Orthorhombic CsLaSi4 from first principles

CsLaSi4 was modelled from RbLaSi4 (Pmmm; itself made from BaSi2 by substitution) by replacing Rb by Cs.

Method
We optimised the atoms and lattice with plane-wave PBEsol in GPAW, keeping the symmetry. For comparison we relaxed it with the machine-learned potential PET-OMat-S.

Computing times, on virtual CPUs of a shared server
Method | k-points | One run
PBEsol (GPAW) | 9×8×4 | 3 min on 2 CPUs
PET-OMat-S | n/a | 1 s on 1 CPU
One run is the wall time to compute the 6-atom cell from scratch, at fixed geometry with those k-points, plus any analysis of its bands, orbitals and charges, which differs between methods.

The density of states is a broadened average over interpolated bands, and can be 20% or more from the value at the Fermi level itself.

Structure
The crystal is orthorhombic (Pmmm). Its primitive cell in POSCAR format:
CsLaSi4
1.0
3.9285 0 0
0 4.4179 0
0 0 9.3797
Si Cs La
4 1 1
Direct
0.5 0.5 0.8757
0 0.5 0.7408
0 0.5 0.2592
0.5 0.5 0.1243
0.5 0 0.5
0 0 0

Stability
At 0 K, PET-OMat-S finds it unstable, with imaginary vibration in a supercell of 48 atoms (down to 58i cm⁻¹).

Properties
Formation energy (eV/atom): PBEsol gives −0.261, PET-OMat-S gives −0.228
Volume per atom (Å³): PBEsol gives 27.13, PET-OMat-S gives 28.47
Bulk modulus (GPa): PET-OMat-S gives 35
Density of states at E_F (states/eV per atom): PBEsol gives 0.31

It has no band gap in PBEsol.